Relaxed structures: Mg2HgSe3

In Mg2HgSe3, one Hg atom in 6 was replaced by Ag, Cd or Tl. All runs used one cell of 36 atoms, in which the atoms and the lattice relaxed.

Mg2HgSe3 (Cc), relaxed in r2SCAN:
{"group": "Cc", "cell": {"a": 7.369, "b": 12.764, "c": 7.391, "beta": 109.61}, "sites": [["Hg", "4a", 0.0033, 0.4136, 0.9998], ["Mg", "4a", 0.0042, 0.249, 0.5005], ["Mg", "4a", 0.4999, 0.4178, 0.5001], ["Se", "4a", 0.3705, 0.0877, 0.1159], ["Se", "4a", 0.3743, 0.2571, 0.631], ["Se", "4a", 0.3895, 0.4161, 0.1309]]}

Ag substituting for Hg in Mg2HgSe3 (Cc), 1 in 6, relaxed in r2SCAN:
36
Lattice="-1.1746 -6.3735 -6.9256 -1.1815 6.3898 -6.9394 9.8674 0.0022 -6.9508" pbc="T T T"
Mg 6.261 -1.03 -17.336
Se 5.106 1.088 -16.446
Mg 5.03 -3.149 -13.86
Mg 4.986 1.049 -13.874
Ag 1.352 -1.092 -13.842
Se 0.107 1.107 -13.101
Se 7.445 1.132 -13.085
Se 7.444 -3.263 -12.976
Se 3.85 -1.058 -12.987
Se 3.758 3.122 -12.966
Se 7.55 5.321 -12.983
Hg 0.099 1.114 -10.456
Hg 3.743 -5.323 -10.385
Mg 0.11 -3.191 -10.42
Mg 7.461 -3.196 -10.406
Mg 3.74 -1.042 -10.433
Hg 7.464 1.11 -10.416
Mg 3.774 3.197 -10.39
Se -1.155 -1.1 -9.595
Se 6.191 -1.104 -9.612
Se 2.513 -3.101 -9.503
Se 2.61 1.076 -9.505
Se -1.182 3.283 -9.503
Se 6.189 3.286 -9.509
Se 2.504 5.266 -9.547
Mg -1.161 -5.32 -6.914
Mg 2.53 -3.182 -6.931
Hg -1.143 -1.084 -6.919
Hg 6.208 -1.093 -6.938
Mg 2.484 1.074 -6.932
Mg -1.122 3.212 -6.928
Se 4.941 1.121 -6.14
Se 1.375 -1.066 -6.02
Se 1.267 3.128 -6.048
Mg 1.255 -1.046 -3.445
Se 0.111 1.08 -2.559

Ag substituting for Hg in Mg2HgSe3 (Cc), 1 in 6, relaxed in PBEsol:
36
Lattice="-1.16 -6.3431 -6.9037 -1.1636 6.3507 -6.9101 9.8422 0.0007 -6.944" pbc="T T T"
Mg 6.266 -1.029 -17.289
Se 5.1 1.08 -16.405
Mg 5.035 -3.145 -13.822
Ag 1.371 -1.098 -13.797
Mg 4.99 1.031 -13.837
Se 3.831 -1.065 -12.963
Se 0.143 1.056 -13.046
Se 7.447 1.101 -13.044
Se 7.528 5.281 -12.954
Se 7.45 -3.239 -12.948
Se 3.776 3.108 -12.93
Hg 3.741 -5.303 -10.366
Mg 0.127 -3.171 -10.386
Mg 7.45 -3.173 -10.383
Mg 3.736 -1.039 -10.411
Hg 0.11 1.115 -10.423
Hg 7.455 1.1 -10.399
Mg 3.777 3.187 -10.359
Se -1.127 -1.078 -9.553
Se 6.185 -1.083 -9.584
Se 2.528 -3.103 -9.477
Se 2.601 1.072 -9.483
Se -1.152 3.254 -9.464
Se 6.193 3.251 -9.488
Se 2.522 5.247 -9.486
Mg -1.141 -5.301 -6.888
Mg 2.529 -3.184 -6.91
Hg -1.126 -1.086 -6.903
Hg 6.189 -1.09 -6.935
Mg 2.484 1.067 -6.914
Mg -1.104 3.184 -6.895
Se 4.938 1.096 -6.117
Se 1.369 -1.069 -6.007
Se 1.288 3.134 -6.031
Mg 1.266 -1.037 -3.435
Se 0.104 1.078 -2.553

Ag substituting for Hg in Mg2HgSe3 (Cc), 1 in 6, relaxed in HSE06:
36
Lattice="-1.1981 -6.3858 -6.8988 -1.2071 6.4183 -6.9271 9.8703 0.0086 -6.8968" pbc="T T T"
Mg 6.225 -1.019 -17.254
Se 5.059 1.107 -16.374
Mg 4.998 -3.143 -13.774
Ag 1.301 -1.061 -13.788
Mg 4.959 1.065 -13.791
Se 0.057 1.145 -13.075
Se 7.425 1.145 -13.021
Se 7.421 -3.254 -12.909
Se 3.819 -1.046 -12.939
Se 3.726 3.162 -12.903
Se 7.53 5.349 -12.931
Mg 0.083 -3.193 -10.396
Mg 3.738 -1.037 -10.388
Hg 0.079 1.102 -10.421
Hg 7.444 1.127 -10.359
Hg 3.737 -5.302 -10.329
Mg 7.448 -3.199 -10.338
Mg 3.748 3.222 -10.32
Se -1.185 -1.096 -9.568
Se 6.185 -1.094 -9.551
Se 2.492 -3.099 -9.468
Se 2.582 1.084 -9.475
Se -1.209 3.28 -9.498
Se 6.172 3.3 -9.456
Se 2.463 5.326 -9.521
Mg -1.187 -5.323 -6.89
Mg 2.52 -3.175 -6.889
Hg -1.176 -1.083 -6.891
Hg 6.221 -1.103 -6.886
Mg 2.471 1.076 -6.893
Mg -1.142 3.219 -6.914
Se 4.938 1.111 -6.101
Se 1.254 3.141 -6.056
Se 1.345 -1.061 -6.001
Mg 1.224 -1.047 -3.426
Se 0.088 1.092 -2.566

Cd substituting for Hg in Mg2HgSe3 (Cc), 1 in 6, relaxed in r2SCAN:
36
Lattice="-1.1992 -6.3806 -6.9596 -1.199 6.3803 -6.9593 9.8515 0 -6.9454" pbc="T T T"
Mg 6.21 -1.05 -17.387
Se 5.071 1.068 -16.476
Mg 4.996 -3.174 -13.902
Cd 1.31 -1.092 -13.906
Mg 4.97 1.046 -13.905
Se 0.05 1.11 -13.12
Se 7.412 1.12 -13.1
Se 7.399 -3.28 -12.995
Se 3.809 -1.068 -13.008
Se 3.715 3.1 -13.001
Se 7.514 5.31 -12.998
Hg 3.746 -5.288 -10.425
Mg 0.072 -3.208 -10.441
Mg 7.441 -3.206 -10.423
Mg 3.732 -1.05 -10.436
Hg 0.072 1.098 -10.443
Hg 7.436 1.103 -10.426
Mg 3.752 3.181 -10.43
Se -1.198 -1.123 -9.635
Se 6.17 -1.121 -9.622
Se 2.482 5.255 -9.6
Se 2.474 -3.099 -9.526
Se 2.59 1.068 -9.524
Se -1.205 3.276 -9.53
Se 6.156 3.28 -9.516
Mg -1.197 -5.329 -6.959
Mg 2.509 -3.176 -6.953
Hg -1.175 -1.102 -6.962
Mg 2.481 1.053 -6.953
Mg -1.165 3.201 -6.956
Hg 6.191 -1.1 -6.948
Se 4.923 1.12 -6.139
Se 1.245 3.122 -6.056
Se 1.345 -1.067 -6.046
Mg 1.249 -1.052 -3.477
Se 0.105 1.067 -2.57

Cd substituting for Hg in Mg2HgSe3 (Cc), 1 in 6, relaxed in PBEsol:
36
Lattice="-1.1886 -6.354 -6.934 -1.1884 6.3536 -6.9337 9.8194 0 -6.9293" pbc="T T T"
Mg 6.199 -1.043 -17.331
Se 5.051 1.069 -16.427
Mg 4.988 -3.169 -13.854
Cd 1.316 -1.089 -13.862
Mg 4.961 1.039 -13.86
Se 0.066 1.088 -13.065
Se 7.401 1.096 -13.052
Se 7.391 -3.254 -12.957
Se 3.794 -1.069 -12.97
Se 3.721 3.099 -12.96
Se 7.482 5.282 -12.963
Hg 3.738 -5.263 -10.396
Mg 0.08 -3.187 -10.402
Mg 7.422 -3.184 -10.389
Mg 3.725 -1.043 -10.402
Hg 0.081 1.095 -10.413
Hg 7.415 1.102 -10.404
Mg 3.747 3.176 -10.393
Se -1.179 -1.099 -9.592
Se 6.162 -1.096 -9.584
Se 2.487 5.252 -9.559
Se 2.482 -3.098 -9.496
Se 2.575 1.069 -9.498
Se -1.182 3.249 -9.497
Se 6.15 3.254 -9.489
Mg -1.189 -5.31 -6.933
Mg 2.506 -3.169 -6.927
Hg -1.165 -1.102 -6.944
Hg 6.172 -1.098 -6.936
Mg 2.476 1.046 -6.93
Mg -1.154 3.18 -6.928
Se 4.916 1.096 -6.112
Se 1.331 -1.067 -6.031
Se 1.254 3.121 -6.037
Mg 1.245 -1.045 -3.465
Se 0.092 1.068 -2.566

Cd substituting for Hg in Mg2HgSe3 (Cc), 1 in 6, relaxed in HSE06:
36
Lattice="-1.199 -6.3829 -6.9651 -1.1988 6.3828 -6.9649 9.8594 0.0001 -6.9526" pbc="T T T"
Mg 6.221 -1.052 -17.402
Se 5.069 1.067 -16.495
Mg 5 -3.176 -13.915
Cd 1.312 -1.091 -13.92
Mg 4.979 1.048 -13.919
Se 0.053 1.109 -13.121
Se 7.422 1.115 -13.103
Se 7.41 -3.272 -13.011
Se 3.813 -1.068 -13.021
Se 3.723 3.109 -13.017
Se 7.514 5.314 -13.013
Hg 3.75 -5.29 -10.435
Mg 0.071 -3.208 -10.449
Mg 7.446 -3.205 -10.433
Mg 3.739 -1.052 -10.444
Hg 0.072 1.096 -10.449
Hg 7.441 1.1 -10.434
Mg 3.755 3.182 -10.441
Se -1.194 -1.117 -9.634
Se 6.18 -1.115 -9.622
Se 2.489 5.264 -9.61
Se 2.481 -3.109 -9.538
Se 2.585 1.067 -9.537
Se -1.201 3.269 -9.541
Se 6.166 3.273 -9.529
Mg -1.195 -5.329 -6.964
Mg 2.51 -3.177 -6.959
Hg -1.176 -1.1 -6.966
Hg 6.196 -1.098 -6.953
Mg 2.488 1.055 -6.96
Mg -1.167 3.202 -6.962
Se 1.338 -1.066 -6.056
Se 4.932 1.115 -6.139
Se 1.247 3.126 -6.062
Mg 1.251 -1.054 -3.481
Se 0.097 1.066 -2.575

Tl substituting for Hg in Mg2HgSe3 (Cc), 1 in 6, spin-polarized, relaxed in r2SCAN:
36
Lattice="-1.2052 -6.4103 -6.9943 -1.2018 6.4103 -6.9949 9.8946 0.003 -6.9817" pbc="T T T"
Mg 6.238 -1.054 -17.469
Se 5.095 1.076 -16.57
Mg 8.66 -5.343 -13.951
Mg 5.048 -3.196 -13.992
Tl 1.307 -1.097 -14.011
Mg 5.024 1.059 -13.992
Mg 8.695 3.209 -13.95
Se 7.447 1.117 -13.154
Se -0.019 1.244 -13.111
Se 3.743 3.103 -13.106
Se 7.431 -3.285 -13.047
Se 3.977 -1.072 -13.015
Se 7.551 5.337 -13.045
Hg 3.788 -5.261 -10.536
Mg 7.474 -3.215 -10.468
Mg 3.77 -1.051 -10.452
Hg 7.469 1.105 -10.477
Mg 3.785 3.174 -10.534
Mg 0.057 -3.249 -10.444
Hg 0.062 1.124 -10.433
Se 2.501 5.295 -9.858
Se -1.203 -1.128 -9.685
Se 2.487 -3.112 -9.576
Se 6.213 -1.123 -9.649
Se 2.605 1.081 -9.572
Se 6.182 3.296 -9.577
Se -1.218 3.313 -9.546
Mg 2.525 -3.162 -6.993
Hg -1.193 -1.112 -7.009
Hg 6.233 -1.106 -6.975
Mg 2.495 1.03 -6.992
Se 4.955 1.136 -6.214
Se 1.327 -1.074 -6.1
Se 1.174 2.997 -6.014
Mg 1.219 -1.054 -3.531
Se 0.092 1.051 -2.548

Tl substituting for Hg in Mg2HgSe3 (Cc), 1 in 6, spin-polarized, relaxed in PBEsol:
36
Lattice="-1.1901 -6.3812 -6.9708 -1.1864 6.3819 -6.972 9.8638 0.0035 -6.9747" pbc="T T T"
Mg 6.235 -1.044 -17.424
Se 5.083 1.077 -16.531
Mg 5.049 -3.191 -13.954
Tl 1.315 -1.094 -13.967
Mg 5.021 1.054 -13.957
Mg 8.644 -5.322 -13.923
Mg 8.678 3.188 -13.917
Se 7.443 1.093 -13.113
Se 0.014 1.218 -13.063
Se 3.758 3.107 -13.072
Se 7.433 -3.256 -13.02
Se 3.954 -1.073 -12.99
Se 7.527 5.31 -13.02
Hg 3.783 -5.24 -10.514
Hg 7.451 1.105 -10.46
Mg 3.785 3.167 -10.503
Mg 0.072 -3.226 -10.405
Mg 7.458 -3.194 -10.445
Mg 3.763 -1.043 -10.425
Hg 0.073 1.126 -10.405
Se 2.512 5.29 -9.805
Se 2.501 -3.111 -9.553
Se -1.177 -1.101 -9.647
Se 6.206 -1.097 -9.628
Se 2.594 1.082 -9.551
Se 6.181 3.271 -9.558
Se -1.191 3.29 -9.514
Mg 2.529 -3.152 -6.975
Hg -1.183 -1.108 -6.996
Hg 6.221 -1.103 -6.978
Mg 2.499 1.018 -6.976
Se 4.953 1.108 -6.193
Se 1.315 -1.074 -6.086
Se 1.195 2.998 -6
Mg 1.219 -1.047 -3.522
Se 0.082 1.05 -2.547

Tl substituting for Hg in Mg2HgSe3 (Cc), 1 in 6, spin-polarized, relaxed in HSE06:
36
Lattice="-1.2085 -6.4122 -6.9979 -1.2052 6.4129 -6.9991 9.9001 0.0032 -6.9818" pbc="T T T"
Mg 6.241 -1.056 -17.475
Se 5.084 1.076 -16.585
Mg 8.665 -5.344 -13.954
Mg 5.048 -3.194 -13.996
Tl 1.315 -1.097 -14.019
Mg 5.03 1.063 -14
Mg 8.696 3.209 -13.955
Se 7.437 -3.277 -13.056
Se 7.452 1.114 -13.149
Se -0.028 1.246 -13.11
Se 3.742 3.112 -13.119
Se 7.54 5.34 -13.054
Se 3.991 -1.067 -13.016
Hg 3.783 -5.269 -10.536
Mg 7.476 -3.213 -10.471
Mg 3.778 -1.053 -10.452
Hg 7.472 1.102 -10.475
Mg 3.783 3.173 -10.542
Mg 0.051 -3.248 -10.447
Hg 0.059 1.122 -10.444
Se 2.502 5.298 -9.873
Se -1.205 -1.12 -9.68
Se 2.49 -3.122 -9.585
Se 6.222 -1.117 -9.635
Se 2.594 1.079 -9.58
Se -1.218 3.304 -9.556
Se 6.187 3.288 -9.585
Mg 2.519 -3.165 -6.996
Hg -1.201 -1.108 -7.009
Hg 6.228 -1.101 -6.965
Mg 2.493 1.037 -6.993
Se 4.957 1.137 -6.207
Se 1.317 -1.072 -6.113
Se 1.167 3.003 -6.013
Mg 1.221 -1.057 -3.539
Se 0.084 1.049 -2.553
